Relaxed structures: SnSe

Sheets with different numbers of (100) layers were taken from layered SnSe, stacked as in the bulk. Each sheet stands free in vacuum, and its atoms and in-plane lattice relaxed.

SnSe (Pnma), relaxed in rev-vdW-DF2 (VASP):
{"group": "Pnma", "cell": {"a": 11.716, "b": 4.209, "c": 4.439}, "sites": [["Se", "4c", 0.1437, 0.25, 0.523], ["Sn", "4c", 0.1211, 0.75, 0.0997]]}

A sheet of SnSe (Pnma), 1 layer, relaxed in rev-vdW-DF2 (VASP):
4
Lattice="4.2689 0 0 0 4.3448 0 0 0 16.0214" pbc="T T F"
Sn 1.067 3.983 6.609
Se 3.202 2.002 6.698
Se 1.067 4.174 9.324
Sn 3.202 1.811 9.413

A sheet of SnSe (Pnma), 2 layers, relaxed in rev-vdW-DF2 (VASP):
8
Lattice="4.2378 0 0 0 4.3921 0 0 0 21.8783" pbc="T T F"
Sn 1.059 4.052 6.575
Se 3.178 2.12 6.758
Se 1.059 4.315 9.296
Sn 3.178 1.834 9.497
Sn 1.059 2.558 12.381
Se 3.178 0.077 12.582
Se 1.059 2.272 15.121
Sn 3.178 0.34 15.304

A sheet of SnSe (Pnma), 3 layers, relaxed in rev-vdW-DF2 (VASP):
12
Lattice="4.224 0 0 0 4.4138 0 0 0 27.7351" pbc="T T F"
Sn 1.056 4.019 6.579
Se 3.168 2.094 6.772
Se 1.056 4.303 9.302
Sn 3.168 1.795 9.516
Sn 1.056 2.615 12.363
Se 3.168 0.082 12.619
Se 1.056 2.289 15.116
Sn 3.168 0.408 15.372
Sn 1.056 4.002 18.219
Se 3.168 2.096 18.433
Se 1.056 4.301 20.963
Sn 3.168 1.812 21.156
